TiCu2Co2 (I4/mmm)

TiCu2Co2 was derived from TiCu2Al2 (Immm; itself made from Al by substitution) by replacing Al by Co.

Structure relaxed by r2SCAN in our DFT code. Also run on that structure: LDA+SOC (VASP). Relaxed separately: PBEsol (our DFT code).

Computing times, on virtual CPUs of a shared AMD EPYC server
Method | k-points | One run
r2SCAN (our DFT code) | 12×12×12 | 2.4 min on 1 CPU
PBEsol (our DFT code) | 12×12×12 | 1.8 min on 1 CPU
LDA+SOC (VASP) | 12×12×12 | not given
r2SCAN+rVV10 (our DFT code) | 12×12×12 | 71 s on 1 CPU
PBEsol+DMFT (w2dynamics) | 14×14×14 | not given
One run is the wall time to compute the 5-atom cell from scratch, at fixed geometry with those k-points, plus any analysis of its bands, orbitals and charges, which differs between methods. DMFT's k-points and times are for primitive cells, which can have fewer atoms, and one run covers its bands and all the iterations of its loop.

r2SCAN tends to overstate a metal's moments. The density of states is a broadened average over interpolated bands, and can be 20% or more from the value at the Fermi level itself. The spins were started parallel, and another order may lie lower.

data_TiCu2Co2
_symmetry_space_group_name_H-M 'I4/mmm'
_symmetry_Int_Tables_number 139
_cell_length_a 3.048
_cell_length_b 3.048
_cell_length_c 13.19
_cell_angle_alpha 90
_cell_angle_beta 90
_cell_angle_gamma 90
loop_
_atom_site_label
_atom_site_fract_x
_atom_site_fract_y
_atom_site_fract_z
Co1 0 0 0.2944
Ti1 0 0 0.5
Cu1 0 0 0.1063

At 0 K, r2SCAN finds no imaginary vibration at the zone centre, though PBEsol finds it unstable against strain. In r2SCAN it is unstable against its elements.

Property | Method and value
Formation energy (eV/atom) | r2SCAN gives 0.026, PBEsol gives 0.049
Spin moment per atom (μB) | r2SCAN gives 0.73, PBEsol gives 0.53, LDA+SOC gives 0.53
Volume per atom (Å³) | r2SCAN gives 12.25, PBEsol gives 11.95
Density of states at E_F (states/eV per atom) | r2SCAN gives 0.58, PBEsol gives 0.89, LDA+SOC gives 1.18
Highest phonon at Γ (cm⁻¹) | r2SCAN gives 268, PBEsol gives 267

It has no band gap in r2SCAN, and the states at the Fermi level are mainly Co d and Ti d. The force field EAM has no result, as it relaxes the parent to another structure. Dynamical mean-field theory (PBEsol+DMFT in w2dynamics; U = 7.3 eV and J = 0.88 eV on Co d; U = 3.7 eV and J = 0.57 eV on Ti d) describes the paramagnet at 600 K. Such results depend on U and J. The paramagnet is a metal whose quasiparticles are damped, so its mass enhancement is rough. It has a mass enhancement of 3.7 and unscreened d moments of up to 1.0 μB.